Relaxed structures: SnSi5C6

One point defect at a time was put into SnSi5C6: C vacancy (site 1 of 6); Si vacancy (site 1 of 5); C-on-Si antisite (site 4 of 5). The perfect cell has 48 atoms. Its lattice was held, and the atoms relaxed.

A neutral C vacancy (site 1 of 6) in SnSi5C6 (P3m1), 48-atom cell, relaxed in PBEsol (VASP):
{"group": "P3m1", "cell": {"a": 6.319, "c": 15.58}, "sites": [["C", "1a", 0, 0, 0.3782], ["C", "1b", "1/3", "2/3", 0.2148], ["C", "1b", "1/3", "2/3", 0.5384], ["C", "1c", "2/3", "1/3", 0.061], ["C", "1c", "2/3", "1/3", 0.7011], ["C", "3d", 0.0001, 0.5001, 0.3773], ["C", "3d", 0.1609, 0.3217, 0.0578], ["C", "3d", 0.1668, 0.3336, 0.6998], ["C", "3d", 0.3328, 0.1664, 0.2172], ["C", "3d", 0.3336, 0.1668, 0.5396], ["C", "3d", 0.5027, 0.0053, 0.8625], ["Si", "1a", 0, 0, 0.4996], ["Si", "1b", "1/3", "2/3", 0.3367], ["Si", "1b", "1/3", "2/3", 0.6593], ["Si", "1c", "2/3", "1/3", 0.1786], ["Si", "1c", "2/3", "1/3", 0.8224], ["Si", "3d", 0.0001, 0.5, 0.4988], ["Si", "3d", 0.1649, 0.3298, 0.1762], ["Si", "3d", 0.1823, 0.3647, 0.8199], ["Si", "3d", 0.3329, 0.1664, 0.338], ["Si", "3d", 0.3338, 0.1669, 0.6606], ["Sn", "1a", 0, 0, 0.9832], ["Sn", "3d", 0.0008, 0.5004, 0.0031]]}

A neutral Si vacancy (site 1 of 5) in SnSi5C6 (P3m1), 48-atom cell, spin-polarized, relaxed in PBEsol (VASP):
{"group": "P3m1", "cell": {"a": 6.319, "c": 15.58}, "sites": [["C", "1a", 0, 0, 0.0588], ["C", "1a", 0, 0, 0.6917], ["C", "1b", "1/3", "2/3", 0.3771], ["C", "1b", "1/3", "2/3", 0.8585], ["C", "1c", "2/3", "1/3", 0.2173], ["C", "1c", "2/3", "1/3", 0.5387], ["C", "3d", 0.0007, 0.5003, 0.0602], ["C", "3d", 0.0009, 0.5004, 0.6981], ["C", "3d", 0.1665, 0.333, 0.2173], ["C", "3d", 0.1671, 0.3341, 0.5383], ["C", "3d", 0.3335, 0.1667, 0.3776], ["C", "3d", 0.3831, 0.1916, 0.8636], ["Si", "1a", 0, 0, 0.1785], ["Si", "1b", "1/3", "2/3", 0.499], ["Si", "1c", "2/3", "1/3", 0.3387], ["Si", "1c", "2/3", "1/3", 0.6598], ["Si", "3d", 0.0004, 0.5002, 0.1785], ["Si", "3d", 0.0049, 0.5024, 0.8175], ["Si", "3d", 0.1651, 0.3301, 0.6605], ["Si", "3d", 0.1665, 0.333, 0.3388], ["Si", "3d", 0.3329, 0.1665, 0.4994], ["Sn", "1b", "1/3", "2/3", 0.9991], ["Sn", "3d", 0.3348, 0.1674, 0.9991]]}

A neutral C-on-Si antisite (site 4 of 5) in SnSi5C6 (P3m1), 48-atom cell, relaxed in PBEsol (VASP):
{"group": "P3m1", "cell": {"a": 6.319, "c": 15.58}, "sites": [["C", "1a", 0, 0, 0.0754], ["C", "1a", 0, 0, 0.175], ["C", "1a", 0, 0, 0.6995], ["C", "1b", "1/3", "2/3", 0.3708], ["C", "1b", "1/3", "2/3", 0.8596], ["C", "1c", "2/3", "1/3", 0.2164], ["C", "1c", "2/3", "1/3", 0.5389], ["C", "3d", 0.0006, 0.5003, 0.0589], ["C", "3d", 0.1521, 0.3042, 0.2126], ["C", "3d", 0.1673, 0.3346, 0.5382], ["C", "3d", 0.3313, 0.1656, 0.8613], ["C", "3d", 0.3334, 0.1667, 0.377], ["C", "3d", 0.5003, 0.0005, 0.7006], ["Si", "1a", 0, 0, 0.8216], ["Si", "1b", "1/3", "2/3", 0.4957], ["Si", "1c", "2/3", "1/3", 0.3375], ["Si", "1c", "2/3", "1/3", 0.6604], ["Si", "3d", 0.1632, 0.3263, 0.3346], ["Si", "3d", 0.1671, 0.3342, 0.6601], ["Si", "3d", 0.3333, 0.1666, 0.4985], ["Si", "3d", 0.5001, 0.0001, 0.8226], ["Si", "3d", 0.5017, 0.0033, 0.1765], ["Sn", "1b", "1/3", "2/3", 0.9994], ["Sn", "3d", 0.3258, 0.1629, 0.0039]]}
